Relaxed structures: CrSBr

In a sheet of CrSBr, a fraction x of the Cr atoms was replaced by Co. Every composition used one cell of 12 atoms with 4 of these sites, and the atoms and the in-plane lattice relaxed.

A sheet of CrSBr, spin-polarized, relaxed in PBE (Quantum ESPRESSO):
12
Lattice="-4.7372 -3.5469 0 4.7372 -3.5469 0 0 0 18.6012" pbc="T T F"
Br 0 -3.547 6.472
Br 0 0 6.472
Cr 0 -5.32 8.27
Cr 0 -1.773 8.27
S -2.369 -1.773 8.736
S 2.369 -1.773 8.736
S 0 -3.547 9.866
S 0 0 9.866
Cr -2.369 -3.547 10.331
Cr 2.369 -3.547 10.331
Br -2.369 -1.773 12.129
Br 2.369 -1.773 12.129

A sheet of Cr3CoS4Br4, spin-polarized, relaxed in PBE (Quantum ESPRESSO):
12
Lattice="-4.663 -3.5016 0 4.663 -3.5016 0 0 0 18.641" pbc="T T F"
Br -4.601 -3.502 6.483
Br -0.062 -3.502 6.483
Cr 0 -5.252 8.296
Cr 0 -1.751 8.296
S 2.331 -5.193 8.81
S 2.331 -1.81 8.81
S 0.051 -3.502 9.892
S 4.612 -3.502 9.892
Co 2.331 -3.502 10.309
Cr -2.331 -3.502 10.389
Br 2.331 -5.194 12.093
Br 2.331 -1.809 12.093

A sheet of CrCoS2Br2, spin-polarized, relaxed in PBE (Quantum ESPRESSO):
12
Lattice="-4.577 -3.4569 0 4.5804 -3.4615 0 0 0 18.6271" pbc="T T F"
Br 0.047 -6.863 6.535
Br -0.042 -3.515 6.535
Co 0.003 -5.189 8.342
Cr 0.001 -1.73 8.252
S 2.24 -5.137 8.79
S 2.342 -1.784 8.79
S -0.048 -6.865 9.837
S 0.053 -3.513 9.837
Co 2.291 -3.46 10.285
Cr -2.288 -3.458 10.375
Br 2.335 -5.135 12.093
Br 2.247 -1.786 12.093

A sheet of CrCo3S4Br4, spin-polarized, relaxed in PBE (Quantum ESPRESSO):
12
Lattice="-4.4983 -3.4288 0 4.4983 -3.4288 0 0 0 18.6132" pbc="T T F"
Br 0 -6.803 6.52
Br 0 -3.483 6.52
Cr 0 -1.714 8.242
Co 0 -5.143 8.352
S -2.197 -5.143 8.862
S 2.197 -5.143 8.862
S 0 -6.814 9.825
S 0 -3.472 9.825
Co -2.249 -3.429 10.313
Co 2.249 -3.429 10.313
Br -2.223 -1.714 12.023
Br 2.223 -1.714 12.023

A sheet of CoSBr, relaxed in PBE (Quantum ESPRESSO):
12
Lattice="-4.417 -3.4021 0 4.417 -3.4021 0 0 0 18.5993" pbc="T T F"
Br 0 -3.402 6.584
Br 0 0 6.584
Co 0 -5.103 8.312
Co 0 -1.701 8.312
S -2.209 -1.701 8.85
S 2.209 -1.701 8.85
S 0 -3.402 9.749
S 0 0 9.749
Co -2.209 -3.402 10.288
Co 2.209 -3.402 10.288
Br -2.209 -1.701 12.015
Br 2.209 -1.701 12.015
